Crystal record: La4PTe2O (P2/m)

La4PTe2O was built from La4PTe2S (P2/m) by replacing S by O.

r2SCAN: meta-GGA DFT (our DFT code), gave the structure
PBEsol: plane-wave DFT (our DFT code), relaxed for itself
MACE-MPA-0: machine-learned potential, relaxed for itself

Computing times, on virtual CPUs of a shared AMD EPYC server
Method | k-points | One run
r2SCAN (our DFT code) | 5×9×5 | 91 s on 1 CPU
PBEsol (our DFT code) | 5×9×5 | 56 s on 1 CPU
LAK (VASP) | 5×9×5 | not given
MACE-MPA-0 | n/a | under 1 s on 1 CPU
One run is the wall time to compute the 8-atom cell from scratch, at fixed geometry with those k-points, plus any analysis of its bands, orbitals and charges, which differs between methods.

The formation energy's elemental references include orthorhombic P. The density of states is a broadened average over interpolated bands, and can be 20% or more from the value at the Fermi level itself. The k-mesh alone can make changes of about 3% in the density of states, so its trend here is hardly resolved.

Property | r2SCAN | PBEsol | MACE-MPA-0
Formation energy (eV/atom) | −2.050 | −1.845 | −1.873
Volume per atom (Å³) | 27.89 | 26.66 | 27.64
Bulk modulus (GPa) | 71 | 75 | 64
Density of states at E_F (states/eV per atom) | 0.44 | 0.44 | n/a
Shear modulus (GPa) | 39 | 40 | 33
Debye temperature from elasticity (K) | 271 | 271 | 248
Highest phonon at Γ (cm⁻¹) | n/a | 307 | 263

It has no band gap in r2SCAN, and the states at the Fermi level are mainly La d.

At 0 K, PBEsol finds no imaginary vibration at the zone centre.

The crystal is monoclinic (P2/m). Its primitive cell in extended XYZ format, in Å:
8
Lattice="7.2186 0 -0.016 0 4.2197 0 -2.4254 0 7.3302" pbc="T T T"
P 0 0 0
O 3.609 2.11 -0.008
Te -1.213 2.11 3.665
Te 2.397 0 3.657
La 0.079 0 5.881
La 4.714 0 1.433
La 1.342 2.11 1.48
La 3.451 2.11 5.834